Relaxed structures: TiPtPd

In TiPtPd, one Ti atom in 8 was replaced by Mg or Zr. All runs used one cell of 24 atoms, in which the atoms and the lattice relaxed.

TiPtPd (Pnma), relaxed in PBEsol:
{"group": "Pnma", "cell": {"a": 4.925, "b": 4.408, "c": 8.216}, "sites": [["Pd", "4c", 0.1496, 0.25, 0.8229], ["Pt", "4c", 0.1643, 0.25, 0.4814], ["Ti", "4c", 0.168, 0.25, 0.1449]]}

TiPtPd (Pnma), relaxed in HSE06:
{"group": "Pnma", "cell": {"a": 5.026, "b": 4.409, "c": 8.171}, "sites": [["Pd", "4c", 0.1353, 0.25, 0.82], ["Pt", "4c", 0.163, 0.25, 0.4734], ["Ti", "4c", 0.1732, 0.25, 0.1401]]}

Mg substituting for Ti in TiPtPd (Pnma), 1 in 8, relaxed in PBEsol:
24
Lattice="-4.9863 4.3867 -0.0067 4.9863 4.3867 0.0067 -0.0113 -4.3867 -8.1954" pbc="T T T"
Pt -3.32 -1.098 -8.014
Pt 1.666 -1.095 -8.008
Ti -0.856 -1.097 -7.031
Ti -0.856 3.29 -7.031
Pd -4.285 1.097 -6.718
Pd 0.687 1.097 -6.717
Pd -1.807 1.097 -5.583
Pd 3.187 1.097 -5.572
Ti 1.643 -1.107 -5.269
Ti 1.643 3.3 -5.269
Pt -0.794 -1.102 -4.323
Pt -0.794 3.296 -4.323
Pt 0.836 1.097 -3.921
Pt 0.772 5.483 -3.873
Mg -1.663 1.097 -2.894
Ti -1.656 5.483 -2.939
Pd -3.203 3.32 -2.623
Pd 1.783 3.26 -2.616
Pd 4.29 3.246 -1.471
Pd -0.697 3.334 -1.477
Ti 0.813 1.097 -1.186
Ti 0.853 5.483 -1.164
Pt -1.707 5.483 -0.179
Pt 3.329 5.483 -0.144

Zr substituting for Ti in TiPtPd (Pnma), 1 in 8, relaxed in PBEsol:
24
Lattice="-4.9489 4.4278 0.0029 4.9489 4.4278 -0.0029 0.0048 -4.4278 -8.2682" pbc="T T T"
Pt -3.279 -1.11 -8.111
Pt 1.67 -1.104 -8.114
Ti -0.821 -1.105 -7.075
Ti -0.821 3.319 -7.075
Pd -4.2 1.107 -6.797
Pd 0.753 1.107 -6.812
Pd -1.722 1.107 -5.633
Pd 3.221 1.107 -5.606
Ti 1.658 -1.114 -5.336
Ti 1.658 3.328 -5.336
Pt -0.796 -1.127 -4.317
Pt -0.796 3.341 -4.317
Pt 0.854 1.107 -4.036
Pt 0.79 5.535 -3.978
Zr -1.646 1.107 -2.915
Ti -1.653 5.535 -2.941
Pd 1.696 3.283 -2.666
Pd -3.253 3.359 -2.663
Pd 4.201 3.298 -1.452
Pd -0.748 3.344 -1.45
Ti 0.857 1.107 -1.162
Ti 0.801 5.535 -1.165
Pt -1.665 5.535 -0.145
Pt 3.298 5.535 -0.116

Zr substituting for Ti in TiPtPd (Pnma), 1 in 8, relaxed in r2SCAN:
24
Lattice="-5.0251 4.4504 0.005 5.0251 4.4504 -0.005 0.0084 -4.4504 -8.2848" pbc="T T T"
Pt -3.326 -1.115 -8.084
Pt 1.699 -1.111 -8.089
Ti -0.842 -1.111 -7.119
Ti -0.842 3.336 -7.119
Pd -4.305 1.113 -6.785
Pd 0.723 1.113 -6.806
Pd -1.789 1.113 -5.67
Pd 3.231 1.113 -5.64
Ti 1.675 -1.12 -5.319
Ti 1.675 3.345 -5.319
Pt -0.803 -1.134 -4.368
Pt -0.803 3.36 -4.368
Pt 0.878 1.113 -4.009
Pt 0.802 5.563 -3.94
Zr -1.656 1.113 -2.951
Ti -1.668 5.563 -2.973
Pd 1.762 3.297 -2.649
Pd -3.263 3.379 -2.644
Pd 4.306 3.317 -1.478
Pd -0.719 3.359 -1.473
Ti 0.88 1.113 -1.132
Ti 0.829 5.563 -1.137
Pt -1.689 5.563 -0.189
Pt 3.348 5.563 -0.155

Zr substituting for Ti in TiPtPd (Pnma), 1 in 8, relaxed in HSE06:
24
Lattice="-5.0467 4.4314 0.0044 5.0467 4.4314 -0.0044 0.0075 -4.4314 -8.2299" pbc="T T T"
Pt -3.337 -1.108 -8.009
Pt 1.709 -1.108 -8.013
Ti -0.861 -1.105 -7.084
Ti -0.861 3.321 -7.084
Pd 0.697 1.108 -6.759
Pd -4.352 1.108 -6.736
Pd -1.827 1.108 -5.635
Pd 3.216 1.108 -5.602
Ti 1.67 -1.114 -5.275
Ti 1.67 3.33 -5.275
Pt -0.799 -1.131 -4.363
Pt -0.799 3.346 -4.363
Pt 0.875 1.108 -3.961
Pt 0.803 5.539 -3.887
Ti -1.665 5.539 -2.963
Zr -1.652 1.108 -2.94
Pd 1.799 3.281 -2.63
Pd -3.248 3.366 -2.625
Pd -0.695 3.341 -1.468
Pd 4.351 3.306 -1.472
Ti 0.895 1.108 -1.114
Ti 0.847 5.539 -1.118
Pt -1.701 5.539 -0.213
Pt 3.354 5.539 -0.17
